Relaxed structures: MgCdZnO3

Biaxial strain was applied to MgCdZnO3 in the (0001) plane. Positive strain is tensile. The atoms and the rest of the lattice relaxed, so that the only stress is the imposed one.

MgCdZnO3 (P3m1), -1% biaxial strain in the (0001) plane, relaxed in PBEsol (VASP):
{"group": "P3m1", "cell": {"a": 3.068, "c": 7.763}, "sites": [["Cd", "1c", "2/3", "1/3", 0.6652], ["Mg", "1b", "1/3", "2/3", 0.3224], ["O", "1a", 0, 0, 0.4703], ["O", "1b", "1/3", "2/3", 0.8591], ["O", "1c", "2/3", "1/3", 0.1711], ["Zn", "1a", 0, 0, 0.0119]]}

MgCdZnO3 (P3m1), -2% biaxial strain in the (0001) plane, relaxed in PBEsol (VASP):
{"group": "P3m1", "cell": {"a": 3.037, "c": 7.821}, "sites": [["Cd", "1c", "2/3", "1/3", 0.6649], ["Mg", "1b", "1/3", "2/3", 0.3224], ["O", "1a", 0, 0, 0.4698], ["O", "1b", "1/3", "2/3", 0.8592], ["O", "1c", "2/3", "1/3", 0.1714], ["Zn", "1a", 0, 0, 0.0122]]}

MgCdZnO3 (P3m1), -3% biaxial strain in the (0001) plane, relaxed in PBEsol (VASP):
{"group": "P3m1", "cell": {"a": 3.006, "c": 7.879}, "sites": [["Cd", "1c", "2/3", "1/3", 0.6647], ["Mg", "1b", "1/3", "2/3", 0.3224], ["O", "1a", 0, 0, 0.4693], ["O", "1b", "1/3", "2/3", 0.8593], ["O", "1c", "2/3", "1/3", 0.1718], ["Zn", "1a", 0, 0, 0.0125]]}

MgCdZnO3 (P3m1), -3% biaxial strain in the (0001) plane, other dimensions held, relaxed in PBEsol (VASP):
{"group": "P3m1", "cell": {"a": 3.006, "c": 7.704}, "sites": [["Cd", "1c", "2/3", "1/3", 0.6647], ["Mg", "1b", "1/3", "2/3", 0.3222], ["O", "1a", 0, 0, 0.4689], ["O", "1b", "1/3", "2/3", 0.8596], ["O", "1c", "2/3", "1/3", 0.1718], ["Zn", "1a", 0, 0, 0.0127]]}
